Crystal record: NiAu2 (Cmmm)

This crystal was modelled from NiAu2 (I4/mmm) by rearranging the Ni and Au atoms into a pattern of space group Cmmm.

Method
VASP relaxed the cell in r2SCAN, with PBE PAW potentials (Ni, Au), a 450 eV cutoff, Gaussian smearing of 0.1 eV. A copy was also relaxed with PBEsol (VASP) and the machine-learned potential MACE-MPA-0.

Computing times, on virtual CPUs of a shared Intel Xeon server
Method | k-points | One run
r2SCAN (VASP) | 9×9×9 | not given
PBEsol (VASP) | 9×9×9 | not given
SCAN (VASP) | 9×9×9 | not given
MACE-MPA-0 | n/a | under 1 s on 1 CPU
PBEsol+DMFT (w2dynamics) | 10×10×10 | 8.9 min on 8 CPUs
One run is the wall time to compute the 6-atom cell from scratch, at fixed geometry with those k-points, plus any analysis of its bands, orbitals and charges, which differs between methods. DMFT's k-points and times are for primitive cells, which can have fewer atoms, and one run covers its bands and all the iterations of its loop.

The properties listed below are for a state with no moment on Ni. Optical values are for the mean permittivity over polarisations, from direct transitions, broadened by 0.1 eV or more, and lack excitons, local fields and phonons. They have a k-mesh of their own (14×14×14), which can leave them a few per cent off. Free electrons have Gaussian fillings of 0.2 eV here, and an assumed damping of 0.1 eV. In tests on known metals, the reflectance of orange or red light was typically 5 points off, but up to 30 in coloured ones such as copper and gold.

Properties
Property | Method and value
Formation energy (eV/atom) | r2SCAN gives 0.117, PBEsol gives 0.082, MACE-MPA-0 gives 0.108
Volume per atom (Å³) | r2SCAN gives 15.26, PBEsol gives 14.84, MACE-MPA-0 gives 15.77
Reflectance at 589 nm (%) | r2SCAN gives 62.7, PBEsol gives 60.5
Refractive index at 589 nm | r2SCAN gives 2.56, PBEsol gives 2.73

It has no band gap in r2SCAN, and the states at the Fermi level are mainly Ni d. Local-orbital PBEsol in the program SIESTA has no result, as it relaxes the crystal to another structure. The hybrid HSE06 in the program VASP has no result, as it failed a test of convergence. Dynamical mean-field theory (PBEsol+DMFT in w2dynamics; U = 8.5 eV and J = 0.93 eV on Ni d) describes the paramagnet at 600 K. Such results depend on U and J. The paramagnet is a Fermi liquid. It has a mass enhancement of 2.7 and no large unscreened d moment.

Stability
At 0 K, PBEsol finds no imaginary vibration at the zone centre. In r2SCAN another ordering, of space group I4/mmm, lies 44 meV/atom lower.

Structure
The crystal is orthorhombic (Cmmm). Its primitive cell in extended XYZ format, in Å:
6
Lattice="-2.574 2.574 0 -2.9043 -2.9043 0 1.4522 1.4522 6.1239" pbc="T T T"
Au 0 0 0
Au -2.739 -0.165 0
Au -2.739 -0.165 3.989
Au -1.287 1.287 2.135
Ni 0 0 4.057
Ni -1.452 -1.452 2.067